Tetragonal Ca2Ir4ZnSi3 from first principles

This crystal was derived from Ca2Ir4ZnGe3 (P-4m2) by replacing Ge by Si.

The geometry is from r2SCAN (our DFT code, 500 eV cutoff) under symmetry constraints. Values from PBEsol (our DFT code), the machine-learned potential PET-OMAD-S and TM (VASP) follow a separate relaxation.

Computing times, on virtual CPUs of a shared AMD EPYC server
Method | k-points | One run
r2SCAN (our DFT code) | 8×8×3 | 78 s on 1 CPU
PBEsol (our DFT code) | 8×8×3 | 42 s on 1 CPU
r2SCAN+rVV10 (VASP) | 8×8×3 | not given
TM (VASP) | 8×8×3 | not given
HSE06 (our DFT code) | 8×8×3 | 2.3 min on 6 CPUs
PET-OMAD-S | n/a | 1.1 s on 1 CPU
One run is the wall time to compute the 10-atom cell from scratch, at fixed geometry with those k-points, plus any analysis of its bands, orbitals and charges, which differs between methods.

TM is Tao and Mo's meta-GGA, which comes from an expansion of the density matrix. The density of states is a broadened average over interpolated bands, and can be 20% or more from the value at the Fermi level itself.

Property | r2SCAN | PBEsol | PET-OMAD-S | TM
Formation energy (eV/atom) | −0.878 | −0.799 | −0.800 | −0.753
Volume per atom (Å³) | 16.87 | 16.67 | 16.66 | 16.70
Bulk modulus (GPa) | 162 | 163 | 155 | n/a
Density of states at E_F (states/eV per atom) | 0.30 | 0.32 | n/a | 0.32
Shear modulus (GPa) | 59 | 56 | 53 | n/a
Debye temperature from elasticity (K) | 318 | 311 | 301 | n/a
Highest phonon at Γ (cm⁻¹) | n/a | 463 | 449 | n/a

It has no band gap in r2SCAN, and the states at the Fermi level are mainly Ir d and Si p. It has none in HSE06 either.

At 0 K, PBEsol finds no imaginary vibration at the zone centre.

The crystal is tetragonal (P-4m2). Its primitive cell in POSCAR format:
Ca2Ir4ZnSi3
1.0
4.1244 0 0
0 4.1244 0
0 0 9.9202
Ca Zn Si Ir
2 1 3 4
Direct
0 0.5 0.2516
0.5 0 0.7484
0.5 0.5 0.5
0 0 0.5
0 0.5 0.8751
0.5 0 0.1249
0 0 0
0.5 0.5 0
0 0.5 0.6361
0.5 0 0.3639